Relaxed structures: Fe3N

In Fe3N, one N atom in 6 was replaced by C, O or S. All runs used one cell of 24 atoms, in which the atoms and the lattice relaxed.

C substituting for N in Fe3N (P6322), 1 in 6, spin-polarized, relaxed in PBE (VASP):
{"group": "R32", "cell": {"a": 8.067, "c": 12.942}, "sites": [["C", "3a", 0, 0, 0], ["Fe", "18f", 0.1069, 0.2256, 0.084], ["Fe", "18f", 0.1084, 0.5512, 0.0829], ["Fe", "18f", 0.1085, 0.5505, 0.4165], ["N", "6c", 0, 0, 0.3333], ["N", "9e", 0, 0.6656, 0.5]]}

O substituting for N in Fe3N (P6322), 1 in 6, spin-polarized, relaxed in PBE (VASP):
{"group": "R32", "cell": {"a": 8.102, "c": 12.958}, "sites": [["Fe", "18f", 0.0983, 0.5398, 0.7514], ["Fe", "18f", 0.1091, 0.2233, 0.4152], ["Fe", "18f", 0.1101, 0.5542, 0.4184], ["N", "6c", 0, 0, 0.3314], ["N", "9e", 0, 0.6691, 0.5], ["O", "3a", 0, 0, 0]]}

S substituting for N in Fe3N (P6322), 1 in 6, spin-polarized, relaxed in PBE (VASP):
{"group": "R32", "cell": {"a": 8.182, "c": 13.119}, "sites": [["Fe", "18f", 0.0869, 0.5203, 0.7606], ["Fe", "18f", 0.1082, 0.886, 0.7524], ["Fe", "18f", 0.1086, 0.8864, 0.4112], ["N", "6c", 0, 0, 0.3292], ["N", "9e", 0, 0.6713, 0.5], ["S", "3a", 0, 0, 0]]}
